Relaxed structures: Pb2ZrTiO6

Biaxial strain was applied to Pb2ZrTiO6 in the (100) plane. Positive strain is tensile. Indices refer to the conventional cell of the ordered crystal (Pmm2). The atoms and the rest of the lattice relaxed, so that the only stress is the imposed one.

Pb2ZrTiO6 (Pmm2), unstable to distortion according to a learned potential, relaxed in PBE (VASP):
{"group": "Pmm2", "cell": {"a": 4.066, "b": 5.776, "c": 5.943}, "sites": [["O", "1a", 0, 0, 0.5443], ["O", "1b", 0, 0.5, 0.0671], ["O", "2h", 0.5, 0.2367, 0.7851], ["O", "2h", 0.5, 0.2508, 0.3047], ["Pb", "1a", 0, 0, 0.9429], ["Pb", "1b", 0, 0.5, 0.4741], ["Ti", "1c", 0.5, 0, 0.4986], ["Zr", "1d", 0.5, 0.5, 0.0073]]}

Pb2ZrTiO6 (Pmm2), -0.75% biaxial strain in the (100) plane, relaxed in PBE (VASP):
{"group": "Pmm2", "cell": {"a": 4.09, "b": 5.733, "c": 5.899}, "sites": [["O", "1a", 0, 0, 0.5433], ["O", "1b", 0, 0.5, 0.0639], ["O", "2h", 0.5, 0.2359, 0.7839], ["O", "2h", 0.5, 0.2515, 0.3038], ["Pb", "1a", 0, 0, 0.9456], ["Pb", "1b", 0, 0.5, 0.476], ["Ti", "1c", 0.5, 0, 0.5008], ["Zr", "1d", 0.5, 0.5, 0.0091]]}

Pb2ZrTiO6 (Pmm2), -1.5% biaxial strain in the (100) plane, relaxed in PBE (VASP):
{"group": "Pmm2", "cell": {"a": 4.114, "b": 5.689, "c": 5.854}, "sites": [["O", "1a", 0, 0, 0.5424], ["O", "1b", 0, 0.5, 0.0606], ["O", "2h", 0.5, 0.2351, 0.7826], ["O", "2h", 0.5, 0.252, 0.3028], ["Pb", "1a", 0, 0, 0.9484], ["Pb", "1b", 0, 0.5, 0.4779], ["Ti", "1c", 0.5, 0, 0.503], ["Zr", "1d", 0.5, 0.5, 0.0109]]}

Pb2ZrTiO6 (Pmm2), -2.25% biaxial strain in the (100) plane, relaxed in PBE (VASP):
{"group": "Pmm2", "cell": {"a": 4.139, "b": 5.646, "c": 5.809}, "sites": [["O", "1a", 0, 0, 0.5416], ["O", "1b", 0, 0.5, 0.0572], ["O", "2h", 0.5, 0.2345, 0.7814], ["O", "2h", 0.5, 0.2524, 0.3018], ["Pb", "1a", 0, 0, 0.9513], ["Pb", "1b", 0, 0.5, 0.4799], ["Ti", "1c", 0.5, 0, 0.5051], ["Zr", "1d", 0.5, 0.5, 0.0124]]}

Pb2ZrTiO6 (Pmm2), -2.25% biaxial strain in the (100) plane, other dimensions held, relaxed in PBE (VASP):
{"group": "Pmm2", "cell": {"a": 4.066, "b": 5.646, "c": 5.809}, "sites": [["O", "1a", 0, 0, 0.5416], ["O", "1b", 0, 0.5, 0.061], ["O", "2h", 0.5, 0.2347, 0.7801], ["O", "2h", 0.5, 0.2522, 0.3001], ["Pb", "1a", 0, 0, 0.9543], ["Pb", "1b", 0, 0.5, 0.4823], ["Ti", "1c", 0.5, 0, 0.5036], ["Zr", "1d", 0.5, 0.5, 0.0109]]}
